Relaxed structures: NiO

Films of NiO with (001) faces were cut to different thicknesses. Each has the bulk's composition, and bare surfaces. The in-plane lattice was held at the bulk's, and all atoms relaxed.

The (001) surface of NiO (Fm-3m), 6.3 Å film, spin-polarized, not the ground state, relaxed in PBE (VASP):
6
Lattice="2.979 0 0 0 2.979 0 0 0 17.213" pbc="T T F"
Ni 1.49 1.49 6.49
O 0 0 6.566
Ni 0 0 8.607
O 1.49 1.49 8.607
O 0 0 10.647
Ni 1.49 1.49 10.723

The (001) surface of NiO (Fm-3m), 8.4 Å film, spin-polarized, not the ground state, relaxed in PBE (VASP):
8
Lattice="2.979 0 0 0 2.979 0 0 0 19.3195" pbc="T T F"
O 0 0 6.493
Ni 1.49 1.49 6.486
Ni 0 0 8.567
O 1.49 1.49 8.576
O 0 0 10.743
Ni 1.49 1.49 10.753
Ni 0 0 12.833
O 1.49 1.49 12.827

The (001) surface of NiO (Fm-3m), 12.6 Å film, spin-polarized, not the ground state, relaxed in PBE (VASP):
12
Lattice="2.979 0 0 0 2.979 0 0 0 23.5325" pbc="T T F"
Ni 1.49 1.49 6.504
O 0 0 6.555
Ni 0 0 8.583
O 1.49 1.49 8.67
O 0 0 10.737
Ni 1.49 1.49 10.72
Ni 0 0 12.812
O 1.49 1.49 12.796
O 0 0 14.863
Ni 1.49 1.49 14.949
Ni 0 0 17.028
O 1.49 1.49 16.977
